Crystal record: DyV2Fe5Co5 (Imm2)

The starting structure is Materials Project mp-1225176.

Method
VASP relaxed the atoms and the lattice in PBE, with PBE PAW potentials (V_pv, Fe_pv, Co, Dy_3), a 520 eV cutoff, Gaussian smearing of 0.1 eV and 6×6×6 k-points along the computed cell's own vectors. The spins are collinear and spin–orbit coupling is left out, so no moment has an orbital part. An atom's moment is the part within a sphere round it, so the atoms' moments needn't add up to the cell's. In a test, such moments on V to Ni lay typically 0.2 to 0.4 μB from measured ordered moments. In a test, a search of spin orders like the one below ended with antiparallel spins for three in four known antiferromagnets, and with parallel ones for seven in eight ferromagnets.

Computing times, on virtual CPUs of a shared server
Method | k-points | Work | Runs | Total CPU time
PBE (VASP) | 6×6×6 | 1 cell of 13 atoms, relaxed | 6 | 23 h
A total includes any relaxation, mostly from another method's geometry, and further runs for band edges, spin states, other properties or references, whose cells and meshes can differ.

The 4f electrons of Dy are frozen in the core, as in Dy³⁺, so no computed moment includes theirs. By Hund's rules the free ion has 10 μB, from spin and orbit together, and a crystal's field can lower that. The PBE formation energy is against the pure elements, each relaxed by the same method, and has no fitted corrections. In a test on known compounds, such values lay typically 0.05 eV per atom from measured enthalpies, and over 0.18 in one case of ten. It doesn't show whether the crystal is stable against other compounds.

Structure
The crystal is orthorhombic (Imm2). Its 13-atom cell in fractional coordinates:
a, b, c = 6.369, 6.369, 6.369 Å; α, β, γ = 137.25°, 97.76°, 97.51°
V 0.3584 0.3584 0
V 0.6424 0.6424 0
Fe 0.9989 0.4997 0.9984
Fe 0.9989 0.0005 0.4992
Fe 0.5013 0.0005 0.0016
Fe 0.5013 0.4997 0.5008
Fe 0.2241 0.7241 0.5
Co 0.7745 0.5007 0.2738
Co 0.2269 0.5007 0.7262
Co 0.777 0.277 0.5
Co 0.3579 0.9989 0.3591
Co 0.6398 0.9989 0.6409
Dy 0.9986 0.9986 0

Spin moments in μB, without the 4f electrons of Dy, in the same order of atoms:
PBE: −0.90 −0.80 1.85 1.85 1.85 1.85 2.00 1.13 1.13 1.05 1.57 1.57 −0.33

Results
Net spin moment of the 13-atom cell, without the 4f electrons of Dy: PBE gives 13.33 μB
Formation energy: PBE gives −0.092 eV/atom
Volume: PBE gives 12.56 Å³ per atom

In PBE the state given has antiparallel spins that don't cancel, and no gap or one of under 0.1 eV. Its spins started with sizes of 2.5 μB on V, 3 μB on Fe and 2.5 μB on Co. The crystal was first relaxed from a start with parallel spins, and two other patterns of signs were then tried at that geometry. The first state is the one given. The nearest other had antiparallel spins that cancel, and lay 102 meV per atom of Co, Fe or V above it. An order that wasn't tried may lie lower. The relaxation kept the symmetry of the atoms and their starting spins. Any distortions of under 0.02 Å were then averaged out.